Relaxed structures from a DFT study of interstitial Cu in SiC (F-43m)

They can include metastable forms and reference structures, such as a clean host or a free molecule. Learned potentials proposed many of the starting structures, and made any amorphous part.

A periodic cell (C36CuSi36, charge +2, net moment 1 μB), relaxed in DD-RSH-CAM:
73
Lattice="0 -4.3567 8.7134 8.7134 0 4.3567 -4.3567 8.7134 0" pbc="T T T"
C 1.087 1.075 1.082
C -1.101 3.253 1.077
Si 2.193 -0.017 2.139
Si -2.18 4.377 2.13
Si 0.008 2.179 2.159
Si 0.001 6.525 2.165
C 1.145 -1.174 3.189
C 1.081 3.263 3.247
C -1.088 5.426 3.244
C -1.095 1.076 3.25
C 3.237 1.059 3.266
C 3.265 5.436 3.252
C 1.078 7.612 3.259
Si 0.096 -0.168 4.218
Si 4.344 -0.02 4.349
Si 2.151 2.175 4.324
Si 0.013 4.364 4.33
Si -2.156 6.493 4.348
Si 2.171 6.532 4.342
Si 6.531 2.128 4.382
Si 4.312 4.342 4.361
Si 4.35 8.706 4.354
C 3.249 -1.101 5.435
Cu -1.098 1.083 5.44
C 1.048 1.075 5.438
C -1.093 3.301 5.435
C 3.222 3.251 5.434
C -3.274 5.435 5.43
C 1.084 5.444 5.434
C 5.433 5.431 5.403
C 3.261 7.615 5.436
C 5.428 1.063 5.452
Si 0.002 -2.212 6.543
Si 2.163 -0.03 6.541
Si 6.512 -0.031 6.526
Si 4.312 2.16 6.496
Si -2.193 4.368 6.539
Si 2.186 4.38 6.52
Si -0.013 6.525 6.524
Si 4.344 6.502 6.488
Si 0.106 2.319 6.658
C 5.367 3.327 7.54
C 1.08 -1.111 7.619
C 5.436 -1.11 7.616
C -1.096 1.076 7.619
C 3.257 1.079 7.616
C -3.268 3.269 7.618
C -1.091 5.438 7.621
C 3.259 5.455 7.608
C 1.152 3.327 7.686
Si 6.418 2.321 8.57
Si 2.176 -2.189 8.709
Si 6.507 -2.204 8.699
Si 0.01 -0.023 8.709
Si 4.354 -0.027 8.691
Si -2.196 2.185 8.699
Si 2.203 2.164 8.738
Si -0.008 4.376 8.734
Si 4.322 4.378 8.708
C 5.436 -3.275 9.815
C 3.269 -1.098 9.797
C 7.616 -1.146 9.794
C 1.086 1.08 9.789
C 5.468 1.078 9.793
C -1.083 3.25 9.78
C 3.28 3.258 9.805
Si 4.316 -2.219 10.889
Si 2.177 -0.005 10.876
Si 4.364 2.185 10.903
Si 2.172 4.342 10.895
Si 6.419 -0.169 11.012
C 7.614 -3.285 11.98
C 5.371 -1.176 12.043
